Relaxed structures: Hf2CO

One point defect at a time was put into Hf2CO: O vacancy; Hf vacancy; C interstitial. The perfect cell has 28 atoms. Its lattice was held, and the atoms relaxed.

A neutral O vacancy in Hf2CO (R-3m), 28-atom cell, relaxed in PBEsol (VASP):
{"group": "R-3", "cell": {"a": 8.532, "c": 15.833}, "sites": [["C", "3b", 0, 0, 0.5], ["C", "18f", 0.0473, 0.2386, 0.1668], ["Hf", "6c", 0, 0, 0.2422], ["Hf", "18f", 0.0475, 0.2396, 0.4228], ["Hf", "18f", 0.0484, 0.2403, 0.9124], ["O", "18f", 0.0438, 0.2307, 0.6667]]}

A neutral Hf vacancy in Hf2CO (R-3m), 28-atom cell, relaxed in PBEsol (VASP):
{"group": "R3", "cell": {"a": 8.532, "c": 15.833}, "sites": [["C", "3a", 0, 0, 0.2854], ["C", "9b", 0.0489, 0.246, 0.9504], ["C", "9b", 0.1433, 0.7143, 0.2859], ["Hf", "3a", 0, 0, 0.542], ["Hf", "9b", 0.0501, 0.2458, 0.6965], ["Hf", "9b", 0.0536, 0.2333, 0.204], ["Hf", "9b", 0.1422, 0.7173, 0.0287], ["Hf", "9b", 0.1482, 0.7114, 0.5453], ["O", "3a", 0, 0, 0.7874], ["O", "9b", 0.0458, 0.2396, 0.4529], ["O", "9b", 0.1278, 0.7188, 0.7884]]}

A neutral C interstitial in Hf2CO (R-3m), 28-atom cell, relaxed in PBEsol (VASP):
29
Lattice="-3.2248 -3.7237 -5.2778 -1.6124 4.6546 -5.2778 4.8373 -0.9309 -5.2778" pbc="T T T"
Hf 0.059 -0.057 -11.795
C -4.742 0.861 -10.56
C 0.122 -1.933 -10.492
C -1.496 0.901 -10.502
C 1.705 0.859 -10.507
Hf -1.482 -0.968 -9.319
Hf 1.696 -0.992 -9.286
Hf -3.151 1.784 -9.325
Hf 3.317 1.837 -9.255
Hf 0.067 -3.846 -9.248
Hf 0.152 1.84 -9.235
O 1.689 -2.846 -7.917
O 3.399 -0.126 -7.931
O 0.052 -0.035 -7.922
O -1.492 -2.429 -7.802
O -3.071 -0.057 -7.848
O -1.904 2.52 -7.807
C 1.908 2.638 -7.835
Hf -3.133 -1.923 -6.462
Hf 0.087 -1.917 -6.462
Hf 3.334 -1.947 -6.456
Hf -1.525 0.88 -6.464
Hf 1.753 0.926 -6.521
Hf 0.177 3.615 -6.454
C 1.715 -0.979 -5.463
C -1.529 -0.986 -5.231
C 0.104 1.799 -5.233
Hf 0.056 -0.035 -4.063
O 1.581 -0.928 -3.162
